Relaxed structures: W2Mo3

Hydrostatic pressure was applied to W2Mo3. The atoms and the lattice relaxed at each pressure.

W2Mo3 (R-3m), unstable to distortion according to a learned potential, relaxed in PBEsol (Quantum ESPRESSO):
{"group": "R-3m", "cell": {"a": 2.968, "c": 31.147}, "sites": [["Mo", "3a", 0, 0, 0], ["Mo", "6c", 0, 0, 0.1996], ["W", "6c", 0, 0, 0.4002]]}

W2Mo3 (R-3m), unstable to distortion according to a learned potential, relaxed in rSCAN (VASP):
{"group": "R-3m", "cell": {"a": 2.998, "c": 31.221}, "sites": [["Mo", "3a", 0, 0, 0], ["Mo", "6c", 0, 0, 0.1998], ["W", "6c", 0, 0, 0.4002]]}

W2Mo3 (R-3m), at 2.5 GPa, relaxed in PBEsol (Quantum ESPRESSO):
{"group": "R-3m", "cell": {"a": 2.957, "c": 31.08}, "sites": [["Mo", "3a", 0, 0, 0], ["Mo", "6c", 0, 0, 0.1996], ["W", "6c", 0, 0, 0.4002]]}

W2Mo3 (R-3m), at 2.5 GPa, relaxed in rSCAN (VASP):
{"group": "R-3m", "cell": {"a": 2.987, "c": 31.155}, "sites": [["Mo", "3a", 0, 0, 0], ["Mo", "6c", 0, 0, 0.1998], ["W", "6c", 0, 0, 0.4002]]}

W2Mo3 (R-3m), at 5 GPa, relaxed in PBEsol (Quantum ESPRESSO):
{"group": "R-3m", "cell": {"a": 2.947, "c": 31.022}, "sites": [["Mo", "3a", 0, 0, 0], ["Mo", "6c", 0, 0, 0.1996], ["W", "6c", 0, 0, 0.4002]]}

W2Mo3 (R-3m), at 5 GPa, relaxed in rSCAN (VASP):
{"group": "R-3m", "cell": {"a": 2.976, "c": 31.094}, "sites": [["Mo", "3a", 0, 0, 0], ["Mo", "6c", 0, 0, 0.1997], ["W", "6c", 0, 0, 0.4002]]}

W2Mo3 (R-3m), at 10 GPa, relaxed in PBEsol (Quantum ESPRESSO):
{"group": "R-3m", "cell": {"a": 2.929, "c": 30.909}, "sites": [["Mo", "3a", 0, 0, 0], ["Mo", "6c", 0, 0, 0.1995], ["W", "6c", 0, 0, 0.4002]]}

W2Mo3 (R-3m), at 10 GPa, relaxed in rSCAN (VASP):
{"group": "R-3m", "cell": {"a": 2.957, "c": 30.978}, "sites": [["Mo", "3a", 0, 0, 0], ["Mo", "6c", 0, 0, 0.1997], ["W", "6c", 0, 0, 0.4002]]}
